Relaxed structures: CdSnO3

In CdSnO3, a fraction x of the Cd atoms was replaced by Sr. Every composition used one cell of 10 atoms with 2 of these sites, and the atoms and the lattice relaxed.

SrCdSn2O6 (R3), relaxed in r2SCAN:
{"group": "R3", "cell": {"a": 5.544, "c": 15.565}, "sites": [["Cd", "3a", 0, 0, 0.1361], ["O", "9b", 0.0176, 0.6031, 0.9243], ["O", "9b", 0.0414, 0.35, 0.4071], ["Sn", "3a", 0, 0, 0.3443], ["Sn", "3a", 0, 0, 0.6566], ["Sr", "3a", 0, 0, 0.8685]]}

SrCdSn2O6 (R3), relaxed in r2SCAN+D3(BJ)-ATM:
{"group": "R3", "cell": {"a": 5.535, "c": 15.503}, "sites": [["Cd", "3a", 0, 0, 0.8639], ["O", "9b", 0.0167, 0.3748, 0.926], ["O", "9b", 0.0815, 0.7305, 0.4093], ["Sn", "3a", 0, 0, 0.3435], ["Sn", "3a", 0, 0, 0.6555], ["Sr", "3a", 0, 0, 0.1312]]}

SrSnO3 (R-3), relaxed in r2SCAN+D3(BJ)-ATM:
{"group": "R-3", "cell": {"a": 5.599, "c": 16.136}, "sites": [["O", "18f", 0.0144, 0.4021, 0.927], ["Sn", "6c", 0, 0, 0.3422], ["Sr", "6c", 0, 0, 0.1336]]}
